Relaxed structures: Sr2CoO3Cl

In Sr2CoO3Cl, the spins of the Co atoms were started parallel, alternating in sign from one plane of Co to the next, or absent. The atoms, the lattice and the sizes of the moments relaxed in each state.

Sr2CoO3Cl (P4/nmm), spins ferromagnetic, relaxed in r2SCAN (doubtful: the run may have ended in a false, metastable or unconverged electronic or spin state):
{"group": "P4/nmm", "origin": 2, "cell": {"a": 3.83, "c": 14.76}, "sites": [["Cl", "2c", 0.25, 0.25, 0.4217], ["Co", "2c", 0.25, 0.25, 0.2086], ["O", "2c", 0.25, 0.25, 0.0746], ["O", "4f", 0.25, 0.75, 0.226], ["Sr", "2c", 0.25, 0.25, 0.6617], ["Sr", "2c", 0.25, 0.25, 0.9089]]}

Sr2CoO3Cl (P4/nmm), spins ferromagnetic, relaxed in PBEsol:
{"group": "P4/nmm", "origin": 2, "cell": {"a": 3.782, "c": 14.583}, "sites": [["Cl", "2c", 0.25, 0.25, 0.4222], ["Co", "2c", 0.25, 0.25, 0.2092], ["O", "2c", 0.25, 0.25, 0.0747], ["O", "4f", 0.25, 0.75, 0.2252], ["Sr", "2c", 0.25, 0.25, 0.6618], ["Sr", "2c", 0.25, 0.25, 0.9081]]}

Sr2CoO3Cl (P4/nmm), spins ferromagnetic, relaxed in r2SCAN+rVV10 (doubtful: the run may have ended in a false, metastable or unconverged electronic or spin state):
{"group": "P4/nmm", "origin": 2, "cell": {"a": 3.821, "c": 14.543}, "sites": [["Cl", "2c", 0.25, 0.25, 0.4248], ["Co", "2c", 0.25, 0.25, 0.2108], ["O", "2c", 0.25, 0.25, 0.0752], ["O", "4f", 0.25, 0.75, 0.2283], ["Sr", "2c", 0.25, 0.25, 0.6582], ["Sr", "2c", 0.25, 0.25, 0.9078]]}

Sr2CoO3Cl (P4/nmm), spins ferromagnetic, relaxed in HISS (doubtful):
{"group": "P4/nmm", "origin": 2, "cell": {"a": 3.747, "c": 15.309}, "sites": [["Cl", "2c", 0.25, 0.25, 0.4154], ["Co", "2c", 0.25, 0.25, 0.2049], ["O", "2c", 0.25, 0.25, 0.0734], ["O", "4f", 0.25, 0.75, 0.2237], ["Sr", "2c", 0.25, 0.25, 0.6679], ["Sr", "2c", 0.25, 0.25, 0.914]]}

Sr2CoO3Cl (P4/nmm), spins alternating (100) planes, relaxed in r2SCAN (doubtful: the run may have ended in a false, metastable or unconverged electronic or spin state):
{"group": "P4/nmm", "origin": 2, "cell": {"a": 3.828, "c": 14.768}, "sites": [["Cl", "2c", 0.25, 0.25, 0.5784], ["Co", "2c", 0.25, 0.25, 0.7911], ["O", "2c", 0.25, 0.25, 0.9252], ["O", "4f", 0.25, 0.75, 0.226], ["Sr", "2c", 0.25, 0.25, 0.0909], ["Sr", "2c", 0.25, 0.25, 0.3382]]}

Sr2CoO3Cl (P4/nmm), spins alternating (100) planes, relaxed in PBEsol:
{"group": "P4/nmm", "origin": 2, "cell": {"a": 3.782, "c": 14.584}, "sites": [["Cl", "2c", 0.25, 0.25, 0.5778], ["Co", "2c", 0.25, 0.25, 0.7903], ["O", "2c", 0.25, 0.25, 0.9252], ["O", "4f", 0.25, 0.75, 0.2253], ["Sr", "2c", 0.25, 0.25, 0.0918], ["Sr", "2c", 0.25, 0.25, 0.3382]]}

Sr2CoO3Cl (P4/nmm), spins alternating (100) planes, relaxed in r2SCAN+rVV10 (doubtful: the run may have ended in a false, metastable or unconverged electronic or spin state):
{"group": "P4/nmm", "origin": 2, "cell": {"a": 3.819, "c": 14.549}, "sites": [["Cl", "2c", 0.25, 0.25, 0.5751], ["Co", "2c", 0.25, 0.25, 0.7889], ["O", "2c", 0.25, 0.25, 0.9246], ["O", "4f", 0.25, 0.75, 0.2283], ["Sr", "2c", 0.25, 0.25, 0.092], ["Sr", "2c", 0.25, 0.25, 0.3418]]}

Sr2CoO3Cl (P4/nmm), no spin, relaxed in r2SCAN:
{"group": "P4/nmm", "origin": 2, "cell": {"a": 3.822, "c": 14.468}, "sites": [["Cl", "2c", 0.25, 0.25, 0.4186], ["Co", "2c", 0.25, 0.25, 0.202], ["O", "2c", 0.25, 0.25, 0.0758], ["O", "4f", 0.25, 0.75, 0.2224], ["Sr", "2c", 0.25, 0.25, 0.6641], ["Sr", "2c", 0.25, 0.25, 0.9053]]}

Sr2CoO3Cl (P4/nmm), no spin, relaxed in PBEsol:
{"group": "P4/nmm", "origin": 2, "cell": {"a": 3.781, "c": 14.4}, "sites": [["Cl", "2c", 0.25, 0.25, 0.4206], ["Co", "2c", 0.25, 0.25, 0.2013], ["O", "2c", 0.25, 0.25, 0.0744], ["O", "4f", 0.25, 0.75, 0.2236], ["Sr", "2c", 0.25, 0.25, 0.6627], ["Sr", "2c", 0.25, 0.25, 0.905]]}

Sr2CoO3Cl (P4/nmm), no spin, relaxed in r2SCAN+rVV10:
{"group": "P4/nmm", "origin": 2, "cell": {"a": 3.812, "c": 14.249}, "sites": [["Cl", "2c", 0.25, 0.25, 0.4219], ["Co", "2c", 0.25, 0.25, 0.2044], ["O", "2c", 0.25, 0.25, 0.0764], ["O", "4f", 0.25, 0.75, 0.225], ["Sr", "2c", 0.25, 0.25, 0.6604], ["Sr", "2c", 0.25, 0.25, 0.9044]]}

Sr2CoO3Cl (P4/nmm), no spin, relaxed in HSE06:
{"group": "P4/nmm", "origin": 2, "cell": {"a": 3.816, "c": 14.748}, "sites": [["Cl", "2c", 0.25, 0.25, 0.4105], ["Co", "2c", 0.25, 0.25, 0.1986], ["O", "2c", 0.25, 0.25, 0.0753], ["O", "4f", 0.25, 0.75, 0.217], ["Sr", "2c", 0.25, 0.25, 0.6722], ["Sr", "2c", 0.25, 0.25, 0.9077]]}

Sr2CoO3Cl (P4/nmm), no spin, relaxed in HISS:
{"group": "P4/nmm", "origin": 2, "cell": {"a": 3.808, "c": 14.436}, "sites": [["Cl", "2c", 0.25, 0.25, 0.4156], ["Co", "2c", 0.25, 0.25, 0.2024], ["O", "2c", 0.25, 0.25, 0.0772], ["O", "4f", 0.25, 0.75, 0.2202], ["Sr", "2c", 0.25, 0.25, 0.6669], ["Sr", "2c", 0.25, 0.25, 0.9064]]}
